Tetragonal Li2BiCl5 from first principles

Li2BiCl5 was modelled from Li2BiF5 (I4/m) by replacing F by Cl.

VASP relaxed the cell in LDA, with PBE PAW potentials (Li_sv, Cl, Bi_d), a 520 eV cutoff, Gaussian smearing of 0.02 eV. That geometry also served for the hybrid HSE06@PBE (GPAW). A copy was also relaxed with the machine-learned potential SevenNet-l3i5+D3(BJ).

Computing times, on virtual CPUs of a shared server
Method | k-points | One run
LDA (VASP) | 6×6×6 | not given
r2SCAN+rVV10 (VASP) | 6×6×6 | not given
HSE06@PBE (GPAW) | 3×3×3 | 68 s on 2 CPUs
SevenNet-l3i5+D3(BJ) | n/a | under 1 s on 1 CPU
One run is the wall time to compute the 8-atom cell from scratch, at fixed geometry with those k-points, plus any analysis of its bands, orbitals and charges, which differs between methods.

An atom moved by 0.9 Å as the cell relaxed, so its bonds may not be those that it was built with. A machine-learned potential finds that this structure, once disturbed, distorts and gains at least 21 meV per atom. Spin-orbit coupling is left out of the properties listed below, though the crystal holds Bi.

The crystal is tetragonal (I4/m). Its primitive cell in extended XYZ format, in Å:
8
Lattice="-4.0702 4.0702 2.7352 4.0702 -4.0702 2.7352 4.0702 4.0702 -2.7352" pbc="T T T"
Li 0 4.07 1.368
Li 4.07 0 1.368
Cl 1.56 3.108 2.735
Cl 3.108 -1.56 2.735
Cl 0.962 5.63 0
Cl 2.51 0.962 0
Cl 0 0 2.735
Bi 0 0 0

Bi has 6 Cl at 2.69 to 2.74 Å.

Band gap (eV): LDA gives 2.10, HSE06@PBE gives 3.05
Formation energy (eV/atom): LDA gives −1.523, SevenNet-l3i5+D3(BJ) gives −1.484
Volume per atom (Å³): LDA gives 22.66, SevenNet-l3i5+D3(BJ) gives 23.91
Bulk modulus (GPa): SevenNet-l3i5+D3(BJ) gives 22
Highest TO phonon at Γ (cm⁻¹): LDA gives 506, SevenNet-l3i5+D3(BJ) gives 488

In LDA the gap is nearly direct; the valence edge is mainly Cl p; the conduction edge is mainly Bi p.

At 0 K, LDA finds it unstable, with imaginary vibration at the zone centre (down to 89i cm⁻¹).